Tetragonal CrTaN2 from first principles

This crystal was modelled from CrNbN2 (P4/mmm; itself made from NbN by substitution) by replacing Nb by Ta.

How was it computed?
We optimised the atoms and lattice with plane-wave PBEsol in VASP, keeping the symmetry. For comparison we relaxed it with the machine-learned potential MACE-MPA-0 and r2SCAN (VASP).

Computing times, on virtual CPUs of a shared server
Method | k-points | One run
PBEsol (VASP) | 13×13×9 | 1.9 min on 1 CPU
r2SCAN (VASP) | 13×13×9 | 2.4 min on 2 CPUs
MACE-MPA-0 | n/a | under 1 s on 1 CPU
One run is the wall time to compute the 4-atom cell from scratch, at fixed geometry with those k-points, plus any analysis of its bands, orbitals and charges, which differs between methods.

A machine-learned potential finds that this structure, once disturbed, distorts and gains at least 15 meV per atom. The density of states is a broadened average over interpolated bands, and can be 20% or more from the value at the Fermi level itself. Bulk CrTaN2 was computed with parallel spins. At its relaxed geometry under PBEsol, the lower of two antiparallel starts ends about 105 meV per magnetic atom higher, and no other order was tried.

What does the calculation predict?
Formation energy (eV/atom): PBEsol gives −0.875, MACE-MPA-0 gives −0.709, r2SCAN gives −0.953
Spin moment per atom (μB): PBEsol gives 0.57, r2SCAN gives 0.69
Volume per atom (Å³): PBEsol gives 9.68, MACE-MPA-0 gives 9.80, r2SCAN gives 10.06
Density of states at E_F (states/eV per atom): PBEsol gives 0.43, r2SCAN gives 0.41

It has no band gap in PBEsol, and the states at the Fermi level are mainly Cr d and Ta d.

What is known of its stability?
At 0 K, MACE-MPA-0 finds it unstable, with imaginary vibration at the zone centre (down to 99i cm⁻¹).

Where are the atoms?
data_CrTaN2
_symmetry_space_group_name_H-M 'P4/mmm'
_symmetry_Int_Tables_number 123
_cell_length_a 3.029
_cell_length_b 3.029
_cell_length_c 4.219
_cell_angle_alpha 90
_cell_angle_beta 90
_cell_angle_gamma 90
loop_
_atom_site_label
_atom_site_fract_x
_atom_site_fract_y
_atom_site_fract_z
N1 0 0 0
N2 0.5 0.5 0.5
Cr1 0.5 0.5 0
Ta1 0 0 0.5